Relaxed structures: CdSn5O6

In a sheet of CdSn5O6, every Sn atom was replaced by Mg or Pb. Each began in the structure of CdSn5O6, and the atoms and the in-plane lattice relaxed within its symmetry.

A sheet of CdSn5O6, relaxed in PBEsol (VASP):
12
Lattice="10.6577 0 0 0 4.171 0 0 0 15.3409" pbc="T T F"
Sn 0.011 2.086 6.475
Sn 3.541 2.086 6.475
Cd 7.105 2.086 7.015
O 0.045 0 7.413
O 3.508 0 7.413
O 7.105 0 7.649
O 1.776 2.086 7.747
O 5.103 2.086 7.933
O 9.107 2.086 7.933
Sn 1.776 0 8.727
Sn 5.191 0 8.844
Sn 9.019 0 8.844

A sheet of CdMg5O6, relaxed in PBEsol (VASP):
12
Lattice="11.6449 0 0 0 4.0182 0 0 0 15.3975" pbc="T T F"
Cd 7.763 2.009 7.118
O 7.763 0 7.331
O 3.91 0 7.452
O 11.616 0 7.452
Mg 1.941 0 7.722
Mg 3.887 2.009 7.67
Mg 11.64 2.009 7.67
O 1.941 2.009 7.931
Mg 5.818 0 8.043
Mg 9.708 0 8.043
O 5.77 2.009 8.237
O 9.756 2.009 8.237

A sheet of CdPb5O6, relaxed in PBEsol (VASP):
12
Lattice="11.4754 0 0 0 4.2606 0 0 0 15.4396" pbc="T T F"
Pb 0.009 2.13 6.44
Pb 3.816 2.13 6.44
Cd 7.65 2.13 7.336
O 0.043 0 7.457
O 3.782 0 7.457
O 1.913 2.13 7.711
O 7.65 0 7.903
O 5.552 2.13 7.903
O 9.748 2.13 7.903
Pb 1.913 0 8.757
Pb 5.542 0 8.93
Pb 9.759 0 8.93

A sheet of CdPb5O6, held on the lattice of CdSn5O6, relaxed in PBEsol (VASP):
12
Lattice="10.6589 0 0 0 4.1715 0 0 0 15.3409" pbc="T T F"
Pb 3.604 2.086 6.363
Pb 10.608 2.086 6.363
Cd 7.106 2.086 7.049
O 3.561 0 7.384
O 10.651 0 7.384
O 7.106 0 7.614
O 1.776 2.086 7.68
O 5.145 2.086 7.983
O 9.067 2.086 7.983
Pb 1.776 0 8.749
Pb 5.212 0 8.958
Pb 9 0 8.958
